Cubic KLiTaNbO6 from first principles

This crystal was derived from KNbO3 (Pm-3m) by replacing 50% of the Nb by Ta in an ordered pattern, then replacing 50% of the K by Li in an ordered pattern.

We optimised the atoms and lattice with plane-wave PBEsol in VASP, keeping the symmetry. We then ran the hybrid HSE06 (Quantum ESPRESSO) and MS2 (GPAW) on the result. For comparison we relaxed it with the machine-learned potential SevenNet-l3i5.

Computing times, on virtual CPUs of a shared server
Method | k-points | One run
PBEsol (VASP) | 6×6×6 | not given
MS2 (GPAW) | 6×6×6 | 7.8 min on 2 CPUs
HSE06 (Quantum ESPRESSO) | 3×3×3 | not given
SevenNet-l3i5 | n/a | 1.3 s on 1 CPU
One run is the wall time to compute the 10-atom cell from scratch, at fixed geometry with those k-points, plus any analysis of its bands, orbitals and charges, which differs between methods.

A machine-learned potential finds that this structure, once disturbed, distorts and gains at least 43 meV per atom.

Band gap (eV): PBEsol gives 1.85, HSE06 gives 3.27, MS2 gives 2.15
Formation energy (eV/atom): PBEsol gives −2.635, SevenNet-l3i5 gives −2.492
Volume per atom (Å³): PBEsol gives 12.41, SevenNet-l3i5 gives 12.89
Harmonic-mean electron mass (m_e): PBEsol gives 0.387
Long-wavelength refractive index: PBEsol gives 2.42

In PBEsol the gap is direct in this ordered cell; the valence edge is mainly O p; the conduction edge is mainly Nb d and Ta d.

At 0 K, PBEsol finds it unstable, with imaginary vibration at the zone centre (down to 208i cm⁻¹).

The crystal is cubic (F-43m). Its primitive cell in fractional coordinates:
a, b, c = 5.599, 5.599, 5.599 Å; α, β, γ = 60°, 60°, 60°
O 0.5003 0.9997 0.9997
O 0.9997 0.5003 0.5003
O 0.9997 0.5003 0.9997
O 0.5003 0.9997 0.5003
O 0.9997 0.9997 0.5003
O 0.5003 0.5003 0.9997
Li 0 0 0
K 0.5 0.5 0.5
Ta 0.25 0.25 0.25
Nb 0.75 0.75 0.75

Ta has 6 O at 1.98 Å; Nb has 6 O at 1.98 Å.